Relaxed structures: In3GaSe2S2

Biaxial strain was applied to In3GaSe2S2 in the (0001) plane. Positive strain is tensile. The atoms and the rest of the lattice relaxed, so that the only stress is the imposed one.

In3GaSe2S2 (R3m), relaxed in r2SCAN+D3(BJ) (our DFT code):
{"group": "R3m", "cell": {"a": 3.875, "c": 49.203}, "sites": [["Ga", "3a", 0, 0, 0.4993], ["In", "3a", 0, 0, 0.4461], ["In", "3a", 0, 0, 0.9424], ["In", "3a", 0, 0, 0.9989], ["S", "3a", 0, 0, 0.0891], ["S", "3a", 0, 0, 0.5852], ["Se", "3a", 0, 0, 0.1884], ["Se", "3a", 0, 0, 0.6928]]}

In3GaSe2S2 (R3m), relaxed in rVV10 (our DFT code):
{"group": "R3m", "cell": {"a": 3.961, "c": 48.805}, "sites": [["Ga", "3a", 0, 0, 0.5], ["In", "3a", 0, 0, 0.0004], ["In", "3a", 0, 0, 0.0584], ["In", "3a", 0, 0, 0.5547], ["S", "3a", 0, 0, 0.416], ["S", "3a", 0, 0, 0.9122], ["Se", "3a", 0, 0, 0.3058], ["Se", "3a", 0, 0, 0.8102]]}

In3GaSe2S2 (R3m), relaxed in rev-vdW-DF2 (VASP):
{"group": "R3m", "cell": {"a": 3.906, "c": 48.882}, "sites": [["Ga", "3a", 0, 0, 0.5003], ["In", "3a", 0, 0, 0.0007], ["In", "3a", 0, 0, 0.058], ["In", "3a", 0, 0, 0.5543], ["S", "3a", 0, 0, 0.4157], ["S", "3a", 0, 0, 0.9119], ["Se", "3a", 0, 0, 0.3062], ["Se", "3a", 0, 0, 0.8105]]}

In3GaSe2S2 (R3m), relaxed in r2SCAN+D3(BJ)-ATM (our DFT code):
{"group": "R3m", "cell": {"a": 3.879, "c": 49.445}, "sites": [["Ga", "3a", 0, 0, 0.4992], ["In", "3a", 0, 0, 0.4462], ["In", "3a", 0, 0, 0.9425], ["In", "3a", 0, 0, 0.9988], ["S", "3a", 0, 0, 0.0893], ["S", "3a", 0, 0, 0.5855], ["Se", "3a", 0, 0, 0.1882], ["Se", "3a", 0, 0, 0.6926]]}

In3GaSe2S2 (R3m), relaxed in HSE06+D3(BJ) (our DFT code):
{"group": "R3m", "cell": {"a": 3.841, "c": 47.926}, "sites": [["Ga", "3a", 0, 0, 0.5002], ["In", "3a", 0, 0, 0.0005], ["In", "3a", 0, 0, 0.0581], ["In", "3a", 0, 0, 0.5545], ["S", "3a", 0, 0, 0.4158], ["S", "3a", 0, 0, 0.9121], ["Se", "3a", 0, 0, 0.3059], ["Se", "3a", 0, 0, 0.8105]]}

In3GaSe2S2 (R3m), relaxed in PBEsol+D3 (SIESTA):
{"group": "R3m", "cell": {"a": 3.87, "c": 46.943}, "sites": [["Ga", "3a", 0, 0, 0.5003], ["In", "3a", 0, 0, 0.0001], ["In", "3a", 0, 0, 0.4449], ["In", "3a", 0, 0, 0.9413], ["S", "3a", 0, 0, 0.0862], ["S", "3a", 0, 0, 0.5824], ["Se", "3a", 0, 0, 0.1911], ["Se", "3a", 0, 0, 0.6959]]}

In3GaSe2S2 (R3m), -1% biaxial strain in the (0001) plane, relaxed in r2SCAN+D3(BJ) (our DFT code):
{"group": "R3m", "cell": {"a": 3.837, "c": 49.534}, "sites": [["Ga", "3a", 0, 0, 0.5008], ["In", "3a", 0, 0, 0.0013], ["In", "3a", 0, 0, 0.0574], ["In", "3a", 0, 0, 0.5536], ["S", "3a", 0, 0, 0.4149], ["S", "3a", 0, 0, 0.911], ["Se", "3a", 0, 0, 0.3071], ["Se", "3a", 0, 0, 0.8116]]}

In3GaSe2S2 (R3m), -1% biaxial strain in the (0001) plane, relaxed in rVV10 (our DFT code):
{"group": "R3m", "cell": {"a": 3.921, "c": 49.172}, "sites": [["Ga", "3a", 0, 0, 0.5002], ["In", "3a", 0, 0, 0.0006], ["In", "3a", 0, 0, 0.0581], ["In", "3a", 0, 0, 0.5544], ["S", "3a", 0, 0, 0.416], ["S", "3a", 0, 0, 0.9122], ["Se", "3a", 0, 0, 0.3058], ["Se", "3a", 0, 0, 0.8102]]}

In3GaSe2S2 (R3m), -1% biaxial strain in the (0001) plane, relaxed in rev-vdW-DF2 (VASP):
{"group": "R3m", "cell": {"a": 3.867, "c": 49.231}, "sites": [["Ga", "3a", 0, 0, 0.4995], ["In", "3a", 0, 0, 0.4459], ["In", "3a", 0, 0, 0.9422], ["In", "3a", 0, 0, 0.9991], ["S", "3a", 0, 0, 0.088], ["S", "3a", 0, 0, 0.5843], ["Se", "3a", 0, 0, 0.1895], ["Se", "3a", 0, 0, 0.6939]]}

In3GaSe2S2 (R3m), -1% biaxial strain in the (0001) plane, relaxed in r2SCAN+D3(BJ)-ATM (our DFT code):
{"group": "R3m", "cell": {"a": 3.841, "c": 49.772}, "sites": [["Ga", "3a", 0, 0, 0.5009], ["In", "3a", 0, 0, 0.0014], ["In", "3a", 0, 0, 0.0573], ["In", "3a", 0, 0, 0.5536], ["S", "3a", 0, 0, 0.4146], ["S", "3a", 0, 0, 0.9107], ["Se", "3a", 0, 0, 0.3074], ["Se", "3a", 0, 0, 0.8118]]}

In3GaSe2S2 (R3m), -1% biaxial strain in the (0001) plane, relaxed in HSE06+D3(BJ) (our DFT code):
{"group": "R3m", "cell": {"a": 3.804, "c": 48.231}, "sites": [["Ga", "3a", 0, 0, 0.5003], ["In", "3a", 0, 0, 0.0007], ["In", "3a", 0, 0, 0.0579], ["In", "3a", 0, 0, 0.5543], ["S", "3a", 0, 0, 0.4159], ["S", "3a", 0, 0, 0.9122], ["Se", "3a", 0, 0, 0.3059], ["Se", "3a", 0, 0, 0.8104]]}

In3GaSe2S2 (R3m), -1% biaxial strain in the (0001) plane, relaxed in PBEsol+D3 (SIESTA):
{"group": "R3m", "cell": {"a": 3.831, "c": 47.31}, "sites": [["Ga", "3a", 0, 0, 0.4998], ["In", "3a", 0, 0, 0.0002], ["In", "3a", 0, 0, 0.0585], ["In", "3a", 0, 0, 0.5548], ["S", "3a", 0, 0, 0.4176], ["S", "3a", 0, 0, 0.9138], ["Se", "3a", 0, 0, 0.3041], ["Se", "3a", 0, 0, 0.8089]]}

In3GaSe2S2 (R3m), +1% biaxial strain in the (0001) plane, relaxed in r2SCAN+D3(BJ) (our DFT code):
{"group": "R3m", "cell": {"a": 3.914, "c": 48.854}, "sites": [["Ga", "3a", 0, 0, 0.5005], ["In", "3a", 0, 0, 0.0009], ["In", "3a", 0, 0, 0.0579], ["In", "3a", 0, 0, 0.5541], ["S", "3a", 0, 0, 0.4147], ["S", "3a", 0, 0, 0.9108], ["Se", "3a", 0, 0, 0.3072], ["Se", "3a", 0, 0, 0.8116]]}

In3GaSe2S2 (R3m), +1% biaxial strain in the (0001) plane, relaxed in rVV10 (our DFT code):
{"group": "R3m", "cell": {"a": 4.0, "c": 48.425}, "sites": [["Ga", "3a", 0, 0, 0.4998], ["In", "3a", 0, 0, 0.0001], ["In", "3a", 0, 0, 0.0587], ["In", "3a", 0, 0, 0.555], ["S", "3a", 0, 0, 0.416], ["S", "3a", 0, 0, 0.9121], ["Se", "3a", 0, 0, 0.3058], ["Se", "3a", 0, 0, 0.8102]]}

In3GaSe2S2 (R3m), +1% biaxial strain in the (0001) plane, relaxed in rev-vdW-DF2 (VASP):
{"group": "R3m", "cell": {"a": 3.945, "c": 48.533}, "sites": [["Ga", "3a", 0, 0, 0.4999], ["In", "3a", 0, 0, 0.4455], ["In", "3a", 0, 0, 0.9417], ["In", "3a", 0, 0, 0.9995], ["S", "3a", 0, 0, 0.0882], ["S", "3a", 0, 0, 0.5843], ["Se", "3a", 0, 0, 0.1895], ["Se", "3a", 0, 0, 0.6938]]}

In3GaSe2S2 (R3m), +1% biaxial strain in the (0001) plane, relaxed in r2SCAN+D3(BJ)-ATM (our DFT code):
{"group": "R3m", "cell": {"a": 3.919, "c": 49.075}, "sites": [["Ga", "3a", 0, 0, 0.4994], ["In", "3a", 0, 0, 0.446], ["In", "3a", 0, 0, 0.9422], ["In", "3a", 0, 0, 0.999], ["S", "3a", 0, 0, 0.0894], ["S", "3a", 0, 0, 0.5855], ["Se", "3a", 0, 0, 0.1882], ["Se", "3a", 0, 0, 0.6925]]}

In3GaSe2S2 (R3m), +1% biaxial strain in the (0001) plane, relaxed in HSE06+D3(BJ) (our DFT code):
{"group": "R3m", "cell": {"a": 3.881, "c": 47.598}, "sites": [["Ga", "3a", 0, 0, 0.5], ["In", "3a", 0, 0, 0.0003], ["In", "3a", 0, 0, 0.0584], ["In", "3a", 0, 0, 0.5548], ["S", "3a", 0, 0, 0.4157], ["S", "3a", 0, 0, 0.912], ["Se", "3a", 0, 0, 0.306], ["Se", "3a", 0, 0, 0.8105]]}

In3GaSe2S2 (R3m), +1% biaxial strain in the (0001) plane, relaxed in PBEsol+D3 (SIESTA):
{"group": "R3m", "cell": {"a": 3.909, "c": 46.567}, "sites": [["Ga", "3a", 0, 0, 0.4994], ["In", "3a", 0, 0, 0.059], ["In", "3a", 0, 0, 0.5553], ["In", "3a", 0, 0, 0.9997], ["S", "3a", 0, 0, 0.4176], ["S", "3a", 0, 0, 0.9137], ["Se", "3a", 0, 0, 0.3041], ["Se", "3a", 0, 0, 0.8089]]}

In3GaSe2S2 (R3m), +2% biaxial strain in the (0001) plane, relaxed in r2SCAN+D3(BJ) (our DFT code):
{"group": "R3m", "cell": {"a": 3.953, "c": 48.495}, "sites": [["Ga", "3a", 0, 0, 0.5003], ["In", "3a", 0, 0, 0.0006], ["In", "3a", 0, 0, 0.0581], ["In", "3a", 0, 0, 0.5544], ["S", "3a", 0, 0, 0.4146], ["S", "3a", 0, 0, 0.9107], ["Se", "3a", 0, 0, 0.3073], ["Se", "3a", 0, 0, 0.8116]]}

In3GaSe2S2 (R3m), +2% biaxial strain in the (0001) plane, relaxed in rVV10 (our DFT code):
{"group": "R3m", "cell": {"a": 4.04, "c": 48.041}, "sites": [["Ga", "3a", 0, 0, 0.5004], ["In", "3a", 0, 0, 0.0001], ["In", "3a", 0, 0, 0.4448], ["In", "3a", 0, 0, 0.941], ["S", "3a", 0, 0, 0.0879], ["S", "3a", 0, 0, 0.5841], ["Se", "3a", 0, 0, 0.1898], ["Se", "3a", 0, 0, 0.6942]]}

In3GaSe2S2 (R3m), +2% biaxial strain in the (0001) plane, relaxed in rev-vdW-DF2 (VASP):
{"group": "R3m", "cell": {"a": 3.984, "c": 48.145}, "sites": [["Ga", "3a", 0, 0, 0.5], ["In", "3a", 0, 0, 0.4451], ["In", "3a", 0, 0, 0.9415], ["In", "3a", 0, 0, 0.9998], ["S", "3a", 0, 0, 0.0882], ["S", "3a", 0, 0, 0.5844], ["Se", "3a", 0, 0, 0.1895], ["Se", "3a", 0, 0, 0.6939]]}

In3GaSe2S2 (R3m), +2% biaxial strain in the (0001) plane, relaxed in r2SCAN+D3(BJ)-ATM (our DFT code):
{"group": "R3m", "cell": {"a": 3.957, "c": 48.708}, "sites": [["Ga", "3a", 0, 0, 0.4996], ["In", "3a", 0, 0, 0.4457], ["In", "3a", 0, 0, 0.942], ["In", "3a", 0, 0, 0.9993], ["S", "3a", 0, 0, 0.0895], ["S", "3a", 0, 0, 0.5856], ["Se", "3a", 0, 0, 0.1882], ["Se", "3a", 0, 0, 0.6925]]}

In3GaSe2S2 (R3m), +2% biaxial strain in the (0001) plane, relaxed in HSE06+D3(BJ) (our DFT code):
{"group": "R3m", "cell": {"a": 3.919, "c": 47.27}, "sites": [["Ga", "3a", 0, 0, 0.5002], ["In", "3a", 0, 0, 0.445], ["In", "3a", 0, 0, 0.9414], ["In", "3a", 0, 0, 0.9999], ["S", "3a", 0, 0, 0.0881], ["S", "3a", 0, 0, 0.5844], ["Se", "3a", 0, 0, 0.1894], ["Se", "3a", 0, 0, 0.6939]]}

In3GaSe2S2 (R3m), +2% biaxial strain in the (0001) plane, relaxed in PBEsol+D3 (SIESTA):
{"group": "R3m", "cell": {"a": 3.947, "c": 46.18}, "sites": [["Ga", "3a", 0, 0, 0.5008], ["In", "3a", 0, 0, 0.0005], ["In", "3a", 0, 0, 0.4445], ["In", "3a", 0, 0, 0.9406], ["S", "3a", 0, 0, 0.0863], ["S", "3a", 0, 0, 0.5824], ["Se", "3a", 0, 0, 0.1912], ["Se", "3a", 0, 0, 0.6959]]}

In3GaSe2S2 (R3m), +2% biaxial strain in the (0001) plane, other dimensions held, relaxed in r2SCAN+D3(BJ) (our DFT code):
{"group": "R3m", "cell": {"a": 3.953, "c": 49.2}, "sites": [["Ga", "3a", 0, 0, 0.5007], ["In", "3a", 0, 0, 0.001], ["In", "3a", 0, 0, 0.0578], ["In", "3a", 0, 0, 0.554], ["S", "3a", 0, 0, 0.414], ["S", "3a", 0, 0, 0.9102], ["Se", "3a", 0, 0, 0.3079], ["Se", "3a", 0, 0, 0.8122]]}

In3GaSe2S2 (R3m), +2% biaxial strain in the (0001) plane, other dimensions held, relaxed in rVV10 (our DFT code):
{"group": "R3m", "cell": {"a": 4.04, "c": 48.807}, "sites": [["Ga", "3a", 0, 0, 0.5], ["In", "3a", 0, 0, 0.4451], ["In", "3a", 0, 0, 0.9414], ["In", "3a", 0, 0, 0.9998], ["S", "3a", 0, 0, 0.0885], ["S", "3a", 0, 0, 0.5847], ["Se", "3a", 0, 0, 0.1893], ["Se", "3a", 0, 0, 0.6935]]}

In3GaSe2S2 (R3m), +2% biaxial strain in the (0001) plane, other dimensions held, relaxed in rev-vdW-DF2 (VASP):
{"group": "R3m", "cell": {"a": 3.984, "c": 48.886}, "sites": [["Ga", "3a", 0, 0, 0.4997], ["In", "3a", 0, 0, 0.4455], ["In", "3a", 0, 0, 0.9418], ["In", "3a", 0, 0, 0.9994], ["S", "3a", 0, 0, 0.0888], ["S", "3a", 0, 0, 0.585], ["Se", "3a", 0, 0, 0.1889], ["Se", "3a", 0, 0, 0.6932]]}

In3GaSe2S2 (R3m), +2% biaxial strain in the (0001) plane, other dimensions held, relaxed in r2SCAN+D3(BJ)-ATM (our DFT code):
{"group": "R3m", "cell": {"a": 3.957, "c": 49.429}, "sites": [["Ga", "3a", 0, 0, 0.4992], ["In", "3a", 0, 0, 0.446], ["In", "3a", 0, 0, 0.9424], ["In", "3a", 0, 0, 0.9989], ["S", "3a", 0, 0, 0.0901], ["S", "3a", 0, 0, 0.5863], ["Se", "3a", 0, 0, 0.1876], ["Se", "3a", 0, 0, 0.6919]]}

In3GaSe2S2 (R3m), +2% biaxial strain in the (0001) plane, other dimensions held, relaxed in HSE06+D3(BJ) (our DFT code):
{"group": "R3m", "cell": {"a": 3.919, "c": 47.91}, "sites": [["Ga", "3a", 0, 0, 0.4998], ["In", "3a", 0, 0, 0.4452], ["In", "3a", 0, 0, 0.9418], ["In", "3a", 0, 0, 0.9996], ["S", "3a", 0, 0, 0.0886], ["S", "3a", 0, 0, 0.585], ["Se", "3a", 0, 0, 0.1889], ["Se", "3a", 0, 0, 0.6934]]}

In3GaSe2S2 (R3m), +2% biaxial strain in the (0001) plane, other dimensions held, relaxed in PBEsol+D3 (SIESTA):
{"group": "R3m", "cell": {"a": 3.947, "c": 46.936}, "sites": [["Ga", "3a", 0, 0, 0.5004], ["In", "3a", 0, 0, 0.0003], ["In", "3a", 0, 0, 0.4448], ["In", "3a", 0, 0, 0.9411], ["S", "3a", 0, 0, 0.0869], ["S", "3a", 0, 0, 0.5831], ["Se", "3a", 0, 0, 0.1906], ["Se", "3a", 0, 0, 0.6953]]}
